Relaxed structures: Ba2Sr2Se3Te

Biaxial strain was applied to Ba2Sr2Se3Te in the (001) plane. Positive strain is tensile. Indices refer to the conventional cell of the ordered crystal (Pmmm). The atoms and the rest of the lattice relaxed, so that the only stress is the imposed one.

Ba2Sr2Se3Te (Pmmm), relaxed in HSE06 (VASP):
{"group": "Pmmm", "cell": {"a": 4.658, "b": 6.551, "c": 9.345}, "sites": [["Ba", "2t", 0.5, 0.5, 0.263], ["Se", "1g", 0, 0.5, 0.5], ["Se", "2s", 0.5, 0, 0.2541], ["Sr", "1a", 0, 0, 0], ["Sr", "1c", 0, 0, 0.5], ["Te", "1e", 0, 0.5, 0]]}

Ba2Sr2Se3Te (Pmmm), -2% biaxial strain in the (001) plane, relaxed in HSE06 (VASP):
{"group": "Pmmm", "cell": {"a": 4.566, "b": 6.42, "c": 9.478}, "sites": [["Ba", "2t", 0.5, 0.5, 0.2629], ["Se", "1g", 0, 0.5, 0.5], ["Se", "2s", 0.5, 0, 0.2541], ["Sr", "1a", 0, 0, 0], ["Sr", "1c", 0, 0, 0.5], ["Te", "1e", 0, 0.5, 0]]}

Ba2Sr2Se3Te (Pmmm), -2% biaxial strain in the (001) plane, relaxed in PBEsol (GPAW):
{"group": "Pmmm", "cell": {"a": 4.517, "b": 6.353, "c": 9.381}, "sites": [["Ba", "2t", 0.5, 0.5, 0.2626], ["Se", "1g", 0, 0.5, 0.5], ["Se", "2s", 0.5, 0, 0.2535], ["Sr", "1a", 0, 0, 0], ["Sr", "1c", 0, 0, 0.5], ["Te", "1e", 0, 0.5, 0]]}

Ba2Sr2Se3Te (Pmmm), -2% biaxial strain in the (001) plane, relaxed in r2SCAN (VASP):
{"group": "Pmmm", "cell": {"a": 4.575, "b": 6.434, "c": 9.498}, "sites": [["Ba", "2t", 0.5, 0.5, 0.2629], ["Se", "1g", 0, 0.5, 0.5], ["Se", "2s", 0.5, 0, 0.2541], ["Sr", "1a", 0, 0, 0], ["Sr", "1c", 0, 0, 0.5], ["Te", "1e", 0, 0.5, 0]]}

Ba2Sr2Se3Te (Pmmm), -1% biaxial strain in the (001) plane, relaxed in HSE06 (VASP):
{"group": "Pmmm", "cell": {"a": 4.613, "b": 6.486, "c": 9.409}, "sites": [["Ba", "2t", 0.5, 0.5, 0.2629], ["Se", "1g", 0, 0.5, 0.5], ["Se", "2s", 0.5, 0, 0.2541], ["Sr", "1a", 0, 0, 0], ["Sr", "1c", 0, 0, 0.5], ["Te", "1e", 0, 0.5, 0]]}

Ba2Sr2Se3Te (Pmmm), -1% biaxial strain in the (001) plane, relaxed in PBEsol (GPAW):
{"group": "Pmmm", "cell": {"a": 4.563, "b": 6.418, "c": 9.311}, "sites": [["Ba", "2t", 0.5, 0.5, 0.2626], ["Se", "1g", 0, 0.5, 0.5], ["Se", "2s", 0.5, 0, 0.2536], ["Sr", "1a", 0, 0, 0], ["Sr", "1c", 0, 0, 0.5], ["Te", "1e", 0, 0.5, 0]]}

Ba2Sr2Se3Te (Pmmm), -1% biaxial strain in the (001) plane, relaxed in r2SCAN (VASP):
{"group": "Pmmm", "cell": {"a": 4.622, "b": 6.5, "c": 9.429}, "sites": [["Ba", "2t", 0.5, 0.5, 0.263], ["Se", "1g", 0, 0.5, 0.5], ["Se", "2s", 0.5, 0, 0.2541], ["Sr", "1a", 0, 0, 0], ["Sr", "1c", 0, 0, 0.5], ["Te", "1e", 0, 0.5, 0]]}

Ba2Sr2Se3Te (Pmmm), +1% biaxial strain in the (001) plane, relaxed in HSE06 (VASP):
{"group": "Pmmm", "cell": {"a": 4.706, "b": 6.617, "c": 9.279}, "sites": [["Ba", "2t", 0.5, 0.5, 0.263], ["Se", "1g", 0, 0.5, 0.5], ["Se", "2s", 0.5, 0, 0.2541], ["Sr", "1a", 0, 0, 0], ["Sr", "1c", 0, 0, 0.5], ["Te", "1e", 0, 0.5, 0]]}

Ba2Sr2Se3Te (Pmmm), +1% biaxial strain in the (001) plane, relaxed in PBEsol (GPAW):
{"group": "Pmmm", "cell": {"a": 4.655, "b": 6.547, "c": 9.177}, "sites": [["Ba", "2t", 0.5, 0.5, 0.2627], ["Se", "1g", 0, 0.5, 0.5], ["Se", "2s", 0.5, 0, 0.2536], ["Sr", "1a", 0, 0, 0], ["Sr", "1c", 0, 0, 0.5], ["Te", "1e", 0, 0.5, 0]]}

Ba2Sr2Se3Te (Pmmm), +1% biaxial strain in the (001) plane, relaxed in r2SCAN (VASP):
{"group": "Pmmm", "cell": {"a": 4.715, "b": 6.631, "c": 9.298}, "sites": [["Ba", "2t", 0.5, 0.5, 0.2631], ["Se", "1g", 0, 0.5, 0.5], ["Se", "2s", 0.5, 0, 0.2541], ["Sr", "1a", 0, 0, 0], ["Sr", "1c", 0, 0, 0.5], ["Te", "1e", 0, 0.5, 0]]}

Ba2Sr2Se3Te (Pmmm), +2% biaxial strain in the (001) plane, relaxed in HSE06 (VASP):
{"group": "Pmmm", "cell": {"a": 4.753, "b": 6.682, "c": 9.218}, "sites": [["Ba", "2t", 0.5, 0.5, 0.263], ["Se", "1g", 0, 0.5, 0.5], ["Se", "2s", 0.5, 0, 0.2541], ["Sr", "1a", 0, 0, 0], ["Sr", "1c", 0, 0, 0.5], ["Te", "1e", 0, 0.5, 0]]}

Ba2Sr2Se3Te (Pmmm), +2% biaxial strain in the (001) plane, relaxed in PBEsol (GPAW):
{"group": "Pmmm", "cell": {"a": 4.701, "b": 6.612, "c": 9.114}, "sites": [["Ba", "2t", 0.5, 0.5, 0.2627], ["Se", "1g", 0, 0.5, 0.5], ["Se", "2s", 0.5, 0, 0.2536], ["Sr", "1a", 0, 0, 0], ["Sr", "1c", 0, 0, 0.5], ["Te", "1e", 0, 0.5, 0]]}

Ba2Sr2Se3Te (Pmmm), +2% biaxial strain in the (001) plane, relaxed in r2SCAN (VASP):
{"group": "Pmmm", "cell": {"a": 4.762, "b": 6.697, "c": 9.237}, "sites": [["Ba", "2t", 0.5, 0.5, 0.2631], ["Se", "1g", 0, 0.5, 0.5], ["Se", "2s", 0.5, 0, 0.2541], ["Sr", "1a", 0, 0, 0], ["Sr", "1c", 0, 0, 0.5], ["Te", "1e", 0, 0.5, 0]]}

Ba2Sr2Se3Te (Pmmm), +2% biaxial strain in the (001) plane, other dimensions held, relaxed in HSE06 (VASP):
{"group": "Pmmm", "cell": {"a": 4.753, "b": 6.682, "c": 9.343}, "sites": [["Ba", "2t", 0.5, 0.5, 0.263], ["Se", "1g", 0, 0.5, 0.5], ["Se", "2s", 0.5, 0, 0.2544], ["Sr", "1a", 0, 0, 0], ["Sr", "1c", 0, 0, 0.5], ["Te", "1e", 0, 0.5, 0]]}

Ba2Sr2Se3Te (Pmmm), +2% biaxial strain in the (001) plane, other dimensions held, relaxed in PBEsol (GPAW):
{"group": "Pmmm", "cell": {"a": 4.701, "b": 6.612, "c": 9.243}, "sites": [["Ba", "2t", 0.5, 0.5, 0.2628], ["Se", "1g", 0, 0.5, 0.5], ["Se", "2s", 0.5, 0, 0.254], ["Sr", "1a", 0, 0, 0], ["Sr", "1c", 0, 0, 0.5], ["Te", "1e", 0, 0.5, 0]]}

Ba2Sr2Se3Te (Pmmm), +2% biaxial strain in the (001) plane, other dimensions held, relaxed in r2SCAN (VASP):
{"group": "Pmmm", "cell": {"a": 4.762, "b": 6.697, "c": 9.362}, "sites": [["Ba", "2t", 0.5, 0.5, 0.2631], ["Se", "1g", 0, 0.5, 0.5], ["Se", "2s", 0.5, 0, 0.2545], ["Sr", "1a", 0, 0, 0], ["Sr", "1c", 0, 0, 0.5], ["Te", "1e", 0, 0.5, 0]]}
